Computed properties of TiTa3Nb2C3 (P3m1)

The starting structure is that of Nb2C (P-3m1), with 1/2 of the Nb replaced by Ta and 1/6 of the Nb replaced by Ti in one ordered arrangement.

How was it computed?
Structure relaxed by r2SCAN in our DFT code. Also run on that structure: the hybrid HSE06 (our DFT code). Relaxed separately: PBEsol (our DFT code).

Computing times, on virtual CPUs of a shared AMD EPYC server
Method | k-points | One run
r2SCAN (our DFT code) | 12×12×2 | 59 s on 1 CPU
PBEsol (our DFT code) | 12×12×2 | 36 s on 1 CPU
MS2 (GPAW) | 12×12×2 | not given
OFR2 (VASP) | 12×12×2 | not given
HSE06 (our DFT code) | 11×11×2 | 76 s on 4 CPUs
One run is the wall time to compute the 9-atom cell from scratch, at fixed geometry with those k-points, plus any analysis of its bands, orbitals and charges, which differs between methods.

The formation energy's elemental references include diamond-cubic C. HSE06 tends to make a metal's bands too wide and its moments too large, so a GGA is often nearer to measurement. The density of states is a broadened average over interpolated bands, and can be 20% or more from the value at the Fermi level itself.

Where are the atoms?
data_TiTa3Nb2C3
_symmetry_space_group_name_H-M 'P3m1'
_symmetry_Int_Tables_number 156
_cell_length_a 3.106
_cell_length_b 3.106
_cell_length_c 14.848
_cell_angle_alpha 90
_cell_angle_beta 90
_cell_angle_gamma 120
loop_
_atom_site_label
_atom_site_fract_x
_atom_site_fract_y
_atom_site_fract_z
C1 0 0 0.0025
C2 0 0 0.3347
C3 0 0 0.6638
Ti1 0.3333 0.6667 0.4157
Nb1 0.6667 0.3333 0.917
Nb2 0.3333 0.6667 0.749
Ta1 0.6667 0.3333 0.2512
Ta2 0.3333 0.6667 0.0864
Ta3 0.6667 0.3333 0.5797

What is known of its stability?
At 0 K, PBEsol finds it unstable, with imaginary vibration at the zone centre (down to 31i cm⁻¹).

What does the calculation predict?
Property | r2SCAN | HSE06 | PBEsol
Formation energy (eV/atom) | −0.693 | n/a | −0.622
Volume per atom (Å³) | 13.78 | n/a | 13.53
Density of states at E_F (states/eV per atom) | 0.45 | 0.36 | 0.54
Highest phonon at Γ (cm⁻¹) | n/a | n/a | 657

It has no band gap in r2SCAN. It has none in HSE06 either.